Relaxed structures: Si2GeC

A uniaxial stress strained Si2GeC along [110]. Positive strain is tensile. Indices refer to the conventional cell of the ordered crystal (P-4m2). The atoms and the rest of the lattice relaxed, so that the only stress is the imposed one.

Si2GeC (P-4m2), -1.6% uniaxial strain along [110], relaxed in PBEsol (GPAW):
{"group": "C222", "cell": {"a": 4.763, "b": 4.866, "c": 5.145}, "sites": [["C", "2c", 0, 0.5, 0.5], ["Ge", "2a", 0, 0, 0], ["Si", "4k", 0.25, 0.25, 0.3077]]}

Si2GeC (P-4m2), -0.8% uniaxial strain along [110], relaxed in PBEsol (GPAW):
{"group": "C222", "cell": {"a": 4.801, "b": 4.854, "c": 5.133}, "sites": [["C", "2c", 0, 0.5, 0.5], ["Ge", "2a", 0, 0, 0], ["Si", "4k", 0.25, 0.25, 0.3074]]}

Si2GeC (P-4m2), +0.8% uniaxial strain along [110], relaxed in PBEsol (GPAW):
{"group": "C222", "cell": {"a": 4.829, "b": 4.879, "c": 5.112}, "sites": [["C", "2c", 0, 0.5, 0.5], ["Ge", "2a", 0, 0, 0], ["Si", "4k", 0.25, 0.25, 0.6931]]}

Si2GeC (P-4m2), +1.6% uniaxial strain along [110], relaxed in PBEsol (GPAW):
{"group": "C222", "cell": {"a": 4.816, "b": 4.918, "c": 5.103}, "sites": [["C", "2c", 0, 0.5, 0.5], ["Ge", "2a", 0, 0, 0], ["Si", "4k", 0.25, 0.25, 0.6932]]}

Si2GeC (P-4m2), +1.6% uniaxial strain along [110], other dimensions held, relaxed in PBEsol (GPAW):
{"group": "C222", "cell": {"a": 4.84, "b": 4.918, "c": 5.122}, "sites": [["C", "2c", 0, 0.5, 0.5], ["Ge", "2a", 0, 0, 0], ["Si", "4k", 0.25, 0.25, 0.6935]]}
